Relaxed structures: Pb3S2Se

Films of Pb3S2Se with (100) faces were cut to different thicknesses. Each has the bulk's composition, and bare surfaces. Indices refer to the conventional cell of the ordered crystal (C2/m). On the cubic axes of the simpler crystal in which S and Se aren't told apart, (100) is of the type {110}. The in-plane lattice was held at the bulk's, and all atoms relaxed.

The (100) surface of Pb3S2Se (C2/m), 6.4 Å film, relaxed in PBE (Quantum ESPRESSO):
12
Lattice="4.2911 0 0 0 12.1803 0 0 0 17.3865" pbc="T T F"
Se 0 8.975 6.529
Pb 0 0.3 6.686
S 0 2.862 6.683
Pb 0 6.289 6.724
S 2.146 0.009 8.675
Pb 2.146 3.05 8.693
S 2.146 6.091 8.712
Pb 2.146 9.14 8.693
S 0 3.238 10.704
Pb 0 5.8 10.701
Pb 0 11.992 10.663
Se 0 9.305 10.857

The (100) surface of Pb3S2Se (C2/m), 12.9 Å film, relaxed in PBE (Quantum ESPRESSO):
24
Lattice="4.2911 0 0 0 12.1803 0 0 0 23.8221" pbc="T T F"
Se 0 9.063 6.404
Pb 0 0.198 6.55
Pb 0 6.122 6.537
S 0 2.979 6.761
S 2.146 6.044 8.299
Pb 2.146 9.162 8.328
S 2.146 12.157 8.299
Pb 2.146 3.076 8.527
Pb 0 0.062 10.889
Pb 0 6.044 10.903
Se 0 9.148 10.963
S 0 3.045 11.112
S 2.146 0.015 12.71
Pb 2.146 2.998 12.933
Se 2.146 6.092 12.859
Pb 2.146 9.196 12.919
Pb 0 12.164 15.295
S 0 3.083 15.523
Pb 0 6.078 15.494
S 0 9.196 15.523
S 2.146 0.081 17.061
Pb 2.146 2.862 17.272
Pb 2.146 9.118 17.285
Se 2.146 6.177 17.418

The (100) surface of Pb3S2Se (C2/m), 19.3 Å film, relaxed in PBE (Quantum ESPRESSO):
36
Lattice="4.2911 0 0 0 12.1803 0 0 0 30.2577" pbc="T T F"
Se 0 9.167 6.425
Pb 0 6.346 6.612
Pb 0 0.393 6.731
S 0 3.074 6.801
S 2.146 6.214 8.431
Pb 2.146 9.309 8.412
S 2.146 0.138 8.543
Pb 2.146 3.22 8.623
Pb 0 6.24 10.789
Se 0 9.117 10.846
Pb 0 0.199 10.933
S 0 2.971 10.987
Se 2.146 6.103 12.903
S 2.146 0.022 12.966
Pb 2.146 3.038 12.984
Pb 2.146 9.226 12.994
Pb 0 0.01 15.129
S 0 3.046 15.141
Pb 0 6.1 15.129
S 0 9.154 15.116
Pb 2.146 2.974 17.264
Pb 2.146 9.162 17.273
S 2.146 12.178 17.292
Se 2.146 6.097 17.355
S 0 9.229 19.271
Pb 0 12.001 19.324
Se 0 3.083 19.412
Pb 0 5.96 19.469
Pb 2.146 8.98 21.635
S 2.146 12.063 21.715
Pb 2.146 2.891 21.846
S 2.146 5.986 21.827
S 0 9.126 23.457
Pb 0 11.807 23.526
Pb 0 5.854 23.646
Se 0 3.033 23.833
